Relaxed structures: Sc4Ag2ZnAl

One point defect at a time was put into Sc4Ag2ZnAl: Al vacancy; Ag-on-Al antisite; Ag-on-Zn antisite. The perfect cell has 32 atoms. Its lattice was held, and the atoms relaxed.

A neutral Al vacancy in Sc4Ag2ZnAl (R-3m), 32-atom cell, relaxed in r2SCAN (doubtful: the result may have an error that comes from the set-up or the analysis):
{"group": "R-3m", "cell": {"a": 9.612, "c": 23.501}, "sites": [["Ag", "6c", 0, 0, 0.2544], ["Ag", "18h", 0.0086, 0.5043, 0.2504], ["Al", "9e", 0, 0.5, 0], ["Sc", "6c", 0, 0, 0.1261], ["Sc", "6c", 0, 0, 0.3767], ["Sc", "18h", 0.0031, 0.5016, 0.8732], ["Sc", "18h", 0.0085, 0.5043, 0.6237], ["Zn", "3b", 0, 0, 0.5], ["Zn", "9d", 0, 0.5, 0.5]]}

A neutral Al vacancy in Sc4Ag2ZnAl (R-3m), 32-atom cell, relaxed in PBEsol (doubtful: the result may have an error that comes from the set-up or the analysis):
{"group": "R-3m", "cell": {"a": 9.525, "c": 23.297}, "sites": [["Ag", "6c", 0, 0, 0.2546], ["Ag", "18h", 0.01, 0.505, 0.2501], ["Al", "9e", 0, 0.5, 0], ["Sc", "6c", 0, 0, 0.1256], ["Sc", "6c", 0, 0, 0.3765], ["Sc", "18h", 0.0038, 0.5019, 0.8733], ["Sc", "18h", 0.0099, 0.5049, 0.6239], ["Zn", "3b", 0, 0, 0.5], ["Zn", "9d", 0, 0.5, 0.5]]}

A neutral Ag-on-Al antisite in Sc4Ag2ZnAl (R-3m), 32-atom cell, relaxed in r2SCAN (doubtful: the result may have an error that comes from the set-up or the analysis):
{"group": "R-3m", "cell": {"a": 9.612, "c": 23.501}, "sites": [["Ag", "3a", 0, 0, 0], ["Ag", "6c", 0, 0, 0.2536], ["Ag", "18h", 0.0049, 0.5025, 0.252], ["Al", "9e", 0, 0.5, 0], ["Sc", "6c", 0, 0, 0.1269], ["Sc", "6c", 0, 0, 0.3771], ["Sc", "18h", 0.0011, 0.5006, 0.8729], ["Sc", "18h", 0.0022, 0.5011, 0.6228], ["Zn", "3b", 0, 0, 0.5], ["Zn", "9d", 0, 0.5, 0.5]]}

A neutral Ag-on-Al antisite in Sc4Ag2ZnAl (R-3m), 32-atom cell, relaxed in PBEsol (doubtful: the result may have an error that comes from the set-up or the analysis):
{"group": "R-3m", "cell": {"a": 9.525, "c": 23.297}, "sites": [["Ag", "3a", 0, 0, 0], ["Ag", "6c", 0, 0, 0.2536], ["Ag", "18h", 0.0051, 0.5026, 0.2519], ["Al", "9e", 0, 0.5, 0], ["Sc", "6c", 0, 0, 0.1268], ["Sc", "6c", 0, 0, 0.3771], ["Sc", "18h", 0.001, 0.5005, 0.8729], ["Sc", "18h", 0.0023, 0.5012, 0.6228], ["Zn", "3b", 0, 0, 0.5], ["Zn", "9d", 0, 0.5, 0.5]]}

A neutral Ag-on-Zn antisite in Sc4Ag2ZnAl (R-3m), 32-atom cell, relaxed in r2SCAN:
{"group": "R-3m", "cell": {"a": 9.612, "c": 23.501}, "sites": [["Ag", "3a", 0, 0, 0], ["Ag", "6c", 0, 0, 0.2465], ["Ag", "18h", 0.0005, 0.5002, 0.2465], ["Al", "3b", 0, 0, 0.5], ["Al", "9d", 0, 0.5, 0.5], ["Sc", "6c", 0, 0, 0.1234], ["Sc", "6c", 0, 0, 0.3729], ["Sc", "18h", 0.0004, 0.5002, 0.1225], ["Sc", "18h", 0.0032, 0.5016, 0.3731], ["Zn", "9e", 0, 0.5, 0]]}

A neutral Ag-on-Zn antisite in Sc4Ag2ZnAl (R-3m), 32-atom cell, relaxed in PBEsol:
{"group": "R-3m", "cell": {"a": 9.525, "c": 23.297}, "sites": [["Ag", "3a", 0, 0, 0], ["Ag", "6c", 0, 0, 0.2464], ["Ag", "18h", 0.0009, 0.5004, 0.2463], ["Al", "3b", 0, 0, 0.5], ["Al", "9d", 0, 0.5, 0.5], ["Sc", "6c", 0, 0, 0.1233], ["Sc", "6c", 0, 0, 0.373], ["Sc", "18h", 0.0005, 0.5002, 0.1226], ["Sc", "18h", 0.0029, 0.5015, 0.3731], ["Zn", "9e", 0, 0.5, 0]]}

A neutral Ag-on-Zn antisite in Sc4Ag2ZnAl (R-3m), 32-atom cell, relaxed in r2SCAN+SOC:
{"group": "R-3m", "cell": {"a": 9.61, "c": 23.494}, "sites": [["Ag", "3a", 0, 0, 0], ["Ag", "6c", 0, 0, 0.2465], ["Ag", "18h", 0.0005, 0.5003, 0.2465], ["Al", "3b", 0, 0, 0.5], ["Al", "9d", 0, 0.5, 0.5], ["Sc", "6c", 0, 0, 0.1234], ["Sc", "6c", 0, 0, 0.3729], ["Sc", "18h", 0.0004, 0.5002, 0.1225], ["Sc", "18h", 0.0032, 0.5016, 0.3731], ["Zn", "9e", 0, 0.5, 0]]}
